Relaxed structures: BaO

In BaO, one O atom in 27 was replaced by Si or Ge. All runs used one cell of 54 atoms, in which the atoms and the lattice relaxed.

Si substituting for O in BaO (Fm-3m), 1 in 27, spin-polarized, relaxed in r2SCAN:
{"group": "Fm-3m", "cell": {"a": 16.778}, "sites": [["Ba", "4a", 0, 0, 0], ["Ba", "24e", 0, 0, 0.3177], ["Ba", "32f", 0.1661, 0.1661, 0.3339], ["Ba", "48h", 0, 0.1674, 0.1674], ["O", "24e", 0, 0, 0.1639], ["O", "32f", 0.1664, 0.1664, 0.1664], ["O", "48i", 0, 0.1696, 0.3304], ["Si", "4b", 0, 0, 0.5]]}

Si substituting for O in BaO (Fm-3m), 1 in 27, spin-polarized, relaxed in PBEsol:
{"group": "Fm-3m", "cell": {"a": 16.605}, "sites": [["Ba", "4a", 0, 0, 0], ["Ba", "24e", 0, 0, 0.318], ["Ba", "32f", 0.166, 0.166, 0.334], ["Ba", "48h", 0, 0.1674, 0.1674], ["O", "24e", 0, 0, 0.1639], ["O", "32f", 0.1664, 0.1664, 0.1664], ["O", "48i", 0, 0.1695, 0.3305], ["Si", "4b", 0, 0, 0.5]]}

Si substituting for O in BaO (Fm-3m), 1 in 27, spin-polarized, relaxed in r2SCAN+D3(BJ):
{"group": "Fm-3m", "cell": {"a": 16.712}, "sites": [["Ba", "4a", 0, 0, 0], ["Ba", "24e", 0, 0, 0.3178], ["Ba", "32f", 0.1661, 0.1661, 0.3339], ["Ba", "48h", 0, 0.1674, 0.1674], ["O", "24e", 0, 0, 0.1637], ["O", "32f", 0.1663, 0.1663, 0.1663], ["O", "48i", 0, 0.1694, 0.3306], ["Si", "4b", 0, 0, 0.5]]}

Ge substituting for O in BaO (Fm-3m), 1 in 27, spin-polarized, relaxed in r2SCAN:
{"group": "Fm-3m", "cell": {"a": 16.78}, "sites": [["Ba", "4a", 0, 0, 0], ["Ba", "24e", 0, 0, 0.3175], ["Ba", "32f", 0.1661, 0.1661, 0.3339], ["Ba", "48h", 0, 0.1674, 0.1674], ["Ge", "4b", 0, 0, 0.5], ["O", "24e", 0, 0, 0.1639], ["O", "32f", 0.1664, 0.1664, 0.1664], ["O", "48i", 0, 0.1696, 0.3304]]}

Ge substituting for O in BaO (Fm-3m), 1 in 27, spin-polarized, relaxed in PBEsol:
{"group": "Fm-3m", "cell": {"a": 16.608}, "sites": [["Ba", "4a", 0, 0, 0], ["Ba", "24e", 0, 0, 0.3176], ["Ba", "32f", 0.166, 0.166, 0.334], ["Ba", "48h", 0, 0.1675, 0.1675], ["Ge", "4b", 0, 0, 0.5], ["O", "24e", 0, 0, 0.1639], ["O", "32f", 0.1663, 0.1663, 0.1663], ["O", "48i", 0, 0.1695, 0.3305]]}

Ge substituting for O in BaO (Fm-3m), 1 in 27, spin-polarized, relaxed in r2SCAN+D3(BJ):
{"group": "Fm-3m", "cell": {"a": 16.714}, "sites": [["Ba", "4a", 0, 0, 0], ["Ba", "24e", 0, 0, 0.3176], ["Ba", "32f", 0.1661, 0.1661, 0.3339], ["Ba", "48h", 0, 0.1674, 0.1674], ["Ge", "4b", 0, 0, 0.5], ["O", "24e", 0, 0, 0.1637], ["O", "32f", 0.1663, 0.1663, 0.1663], ["O", "48i", 0, 0.1694, 0.3306]]}
